Relaxed structures: MgSc2Ni

One point defect at a time was put into MgSc2Ni: Sc vacancy; Sc-on-Ni antisite; H interstitial. The perfect cell has 32 atoms. Its lattice was held, and the atoms relaxed.

MgSc2Ni (P4/mmm), relaxed in r2SCAN:
{"group": "P4/mmm", "cell": {"a": 3.226, "c": 7.483}, "sites": [["Mg", "1c", 0.5, 0.5, 0], ["Ni", "1d", 0.5, 0.5, 0.5], ["Sc", "2g", 0, 0, 0.3013]]}

A neutral Sc vacancy in MgSc2Ni (P4/mmm), 32-atom cell, relaxed in r2SCAN:
{"group": "I4mm", "cell": {"a": 9.124, "c": 14.965}, "sites": [["Mg", "8d", 0, 0.242, 0.4968], ["Mg", "8d", 0, 0.242, 0.9969], ["Ni", "8d", 0, 0.2548, 0.2469], ["Ni", "8d", 0, 0.2886, 0.7468], ["Sc", "2a", 0, 0, 0.1508], ["Sc", "2a", 0, 0, 0.343], ["Sc", "2a", 0, 0, 0.7465], ["Sc", "4b", 0, 0.5, 0.14], ["Sc", "4b", 0, 0.5, 0.3538], ["Sc", "8c", 0.2438, 0.2438, 0.8454], ["Sc", "8c", 0.2439, 0.2439, 0.6483]]}

A neutral Sc vacancy in MgSc2Ni (P4/mmm), 32-atom cell, relaxed in PBEsol:
{"group": "I4mm", "cell": {"a": 9.049, "c": 14.848}, "sites": [["Mg", "8d", 0, 0.2416, 0.9968], ["Mg", "8d", 0, 0.2416, 0.4969], ["Ni", "8d", 0, 0.2562, 0.2469], ["Ni", "8d", 0, 0.2886, 0.7468], ["Sc", "2a", 0, 0, 0.1513], ["Sc", "2a", 0, 0, 0.3424], ["Sc", "2a", 0, 0, 0.7467], ["Sc", "4b", 0, 0.5, 0.1396], ["Sc", "4b", 0, 0.5, 0.3541], ["Sc", "8c", 0.244, 0.244, 0.8454], ["Sc", "8c", 0.244, 0.244, 0.6483]]}

A neutral Sc vacancy in MgSc2Ni (P4/mmm), 32-atom cell, relaxed in r2SCAN+rVV10:
{"group": "I4/mmm", "cell": {"a": 9.1, "c": 14.907}, "sites": [["Mg", "16n", 0, 0.2416, 0.2501], ["Ni", "8i", 0, 0.2548, 0], ["Ni", "8j", 0, 0.2887, 0.5], ["Sc", "2b", 0, 0, 0.5], ["Sc", "4e", 0, 0, 0.0962], ["Sc", "8g", 0, 0.5, 0.1073], ["Sc", "16m", 0.2439, 0.2439, 0.4013]]}

A neutral Sc-on-Ni antisite in MgSc2Ni (P4/mmm), 32-atom cell, relaxed in r2SCAN:
{"group": "I4/mmm", "cell": {"a": 9.124, "c": 14.965}, "sites": [["Mg", "4d", 0, 0.5, 0.25], ["Mg", "4e", 0, 0, 0.2429], ["Mg", "8f", 0.25, 0.25, 0.25], ["Ni", "2b", 0, 0, 0.5], ["Ni", "4c", 0, 0.5, 0], ["Ni", "8h", 0.2294, 0.2294, 0], ["Sc", "2a", 0, 0, 0], ["Sc", "16n", 0, 0.2429, 0.4013], ["Sc", "16n", 0, 0.2709, 0.105]]}

A neutral Sc-on-Ni antisite in MgSc2Ni (P4/mmm), 32-atom cell, relaxed in PBEsol:
{"group": "I4/mmm", "cell": {"a": 9.049, "c": 14.848}, "sites": [["Mg", "4d", 0, 0.5, 0.25], ["Mg", "4e", 0, 0, 0.2432], ["Mg", "8f", 0.25, 0.25, 0.25], ["Ni", "2b", 0, 0, 0.5], ["Ni", "4c", 0, 0.5, 0], ["Ni", "8h", 0.2318, 0.2318, 0], ["Sc", "2a", 0, 0, 0], ["Sc", "16n", 0, 0.2435, 0.4014], ["Sc", "16n", 0, 0.2703, 0.1049]]}

A neutral Sc-on-Ni antisite in MgSc2Ni (P4/mmm), 32-atom cell, relaxed in r2SCAN+rVV10:
{"group": "I4/mmm", "cell": {"a": 9.1, "c": 14.907}, "sites": [["Mg", "4d", 0, 0.5, 0.25], ["Mg", "4e", 0, 0, 0.2429], ["Mg", "8f", 0.25, 0.25, 0.25], ["Ni", "2b", 0, 0, 0.5], ["Ni", "4c", 0, 0.5, 0], ["Ni", "8h", 0.2297, 0.2297, 0], ["Sc", "2a", 0, 0, 0], ["Sc", "16n", 0, 0.2429, 0.4012], ["Sc", "16n", 0, 0.2709, 0.1052]]}

A neutral H interstitial in MgSc2Ni (P4/mmm), 32-atom cell, relaxed in r2SCAN:
{"group": "Fmm2", "cell": {"a": 12.904, "b": 12.904, "c": 14.965}, "sites": [["H", "4a", 0, 0, 0.1962], ["Mg", "8c", 0, 0.1245, 0.6261], ["Mg", "8c", 0, 0.1266, 0.1264], ["Mg", "16e", 0.2494, 0.1243, 0.127], ["Ni", "8c", 0, 0.1274, 0.8763], ["Ni", "8c", 0, 0.1362, 0.3819], ["Ni", "16e", 0.2484, 0.1221, 0.3756], ["Sc", "8d", 0.1209, 0, 0.2757], ["Sc", "8d", 0.1232, 0, 0.4747], ["Sc", "8d", 0.1245, 0, 0.7759], ["Sc", "8d", 0.1262, 0, 0.973], ["Sc", "16e", 0.1257, 0.2489, 0.7782], ["Sc", "16e", 0.1264, 0.2482, 0.9776]]}

A neutral H interstitial in MgSc2Ni (P4/mmm), 32-atom cell, relaxed in PBEsol:
{"group": "Fmm2", "cell": {"a": 12.797, "b": 12.797, "c": 14.848}, "sites": [["H", "4a", 0, 0, 0.1961], ["Mg", "8c", 0, 0.1242, 0.6262], ["Mg", "8c", 0, 0.1279, 0.1261], ["Mg", "16e", 0.2495, 0.1242, 0.1269], ["Ni", "8c", 0, 0.1279, 0.8766], ["Ni", "8c", 0, 0.1354, 0.3816], ["Ni", "16e", 0.2488, 0.1225, 0.3758], ["Sc", "8d", 0.1215, 0, 0.2755], ["Sc", "8d", 0.1232, 0, 0.4745], ["Sc", "8d", 0.1243, 0, 0.7763], ["Sc", "8d", 0.1261, 0, 0.9732], ["Sc", "16e", 0.1258, 0.249, 0.7783], ["Sc", "16e", 0.1264, 0.2485, 0.9775]]}

A neutral H interstitial in MgSc2Ni (P4/mmm), 32-atom cell, relaxed in r2SCAN+rVV10:
{"group": "Fmm2", "cell": {"a": 12.87, "b": 12.87, "c": 14.907}, "sites": [["H", "4a", 0, 0, 0.1959], ["Mg", "8c", 0, 0.1244, 0.6261], ["Mg", "8c", 0, 0.1268, 0.1263], ["Mg", "16e", 0.2494, 0.1242, 0.127], ["Ni", "8c", 0, 0.1271, 0.8765], ["Ni", "8c", 0, 0.136, 0.3818], ["Ni", "16e", 0.2483, 0.1225, 0.3756], ["Sc", "8d", 0.121, 0, 0.2756], ["Sc", "8d", 0.1232, 0, 0.4749], ["Sc", "8d", 0.1245, 0, 0.7758], ["Sc", "8d", 0.1263, 0, 0.9733], ["Sc", "16e", 0.1256, 0.2489, 0.778], ["Sc", "16e", 0.1264, 0.2482, 0.9779]]}
